Ni2BiAsO6 (Cmcm)

The starting structure is that of Mg2BiAsO6 (Cmcm), with Mg replaced by Ni.

VASP relaxed the atoms and the lattice in PBE+U, with PBE PAW potentials (O, Ni_pv, As, Bi), a 520 eV cutoff, Gaussian smearing of 0.05 eV, U = 6.2 eV on Ni d and 4×4×4 k-points along the computed cell's own vectors. r2SCAN was run once at that geometry, with no U, from the same starting spins. The spins are collinear and spin–orbit coupling is left out, so no moment has an orbital part. An atom's moment is the part within a sphere round it, so the atoms' moments needn't add up to the cell's. In a test, such moments on V to Ni lay typically 0.2 to 0.4 μB from measured ordered moments. In a test, a search of spin orders like the one below ended with antiparallel spins for three in four known antiferromagnets, and with parallel ones for seven in eight ferromagnets.

Computing times, on virtual CPUs of a shared server
Method | k-points | Work | Runs | Total CPU time
PBE+U (VASP) | 4×4×4 | 1 cell of 20 atoms, relaxed | 6 | 2.8 h
r2SCAN (VASP) | 4×4×4 | 1 cell of 20 atoms, fixed geometry | 1 | 58 min
A total includes any relaxation, mostly from another method's geometry, and further runs for band edges, spin states, other properties or references, whose cells and meshes can differ.

The PBE+U formation energy is against the pure elements, each relaxed by the same method but with no U on Ni. It includes the fitted corrections of Wang et al. (2021) that the Materials Project uses: −0.687 eV for each O and −2.541 eV for each Ni. In a test on known compounds, such values lay typically 0.05 eV per atom from measured enthalpies, and over 0.18 in one case of ten. It doesn't show whether the crystal is stable against other compounds.

The crystal is orthorhombic (Cmcm). Its 20-atom cell in fractional coordinates:
a, b, c = 7.32, 7.32, 5.441 Å; α, β, γ = 90°, 90°, 114.53°
O 0.8819 0.1181 0.0072
O 0.4564 0.9102 0.25
O 0.3305 0.3305 0
O 0.0898 0.5436 0.25
O 0.1181 0.8819 0.5072
O 0.6695 0.6695 0
O 0.3305 0.3305 0.5
O 0.9102 0.4564 0.75
O 0.6695 0.6695 0.5
O 0.8819 0.1181 0.4928
O 0.1181 0.8819 0.9928
O 0.5436 0.0898 0.75
Ni 0.722 0.8936 0.25
Ni 0.8936 0.722 0.75
Ni 0.1064 0.278 0.25
Ni 0.278 0.1064 0.75
As 0.2017 0.7983 0.25
As 0.7983 0.2017 0.75
Bi 0.5972 0.4028 0.25
Bi 0.4028 0.5972 0.75

Spin moments in μB, in the same order of atoms:
PBE+U: 0.00 0.02 0.00 −0.02 0.00 0.00 0.00 −0.02 0.00 0.00 0.00 0.02 1.79 −1.79 −1.79 1.79 0.00 0.00 0.00 0.00
r2SCAN: 0.00 0.03 0.00 −0.03 0.00 0.00 0.00 −0.03 0.00 0.00 0.00 0.03 1.67 −1.67 −1.67 1.67 0.00 0.00 0.00 0.00

Property | Method and value
Net spin moment of the 20-atom cell | PBE+U gives 0.00 μB, r2SCAN gives 0.00 μB
Formation energy | PBE+U gives −1.525 eV/atom
Volume | PBE+U gives 13.26 Å³ per atom

In PBE+U the state given has antiparallel spins that cancel, and a gap at the computed k-points. Its spins started with sizes of 3 μB on Ni. The crystal was first relaxed from a start with parallel spins, and two other patterns of signs were then tried at that geometry. The lower lay 11 meV per atom of Ni below the first state, so it was relaxed in its turn and is the one given. The first had parallel spins, with a net moment of 8.00 μB for this cell. An order that wasn't tried may lie lower. The relaxation kept the symmetry of the atoms and their starting spins. Any distortions of under 0.02 Å were then averaged out.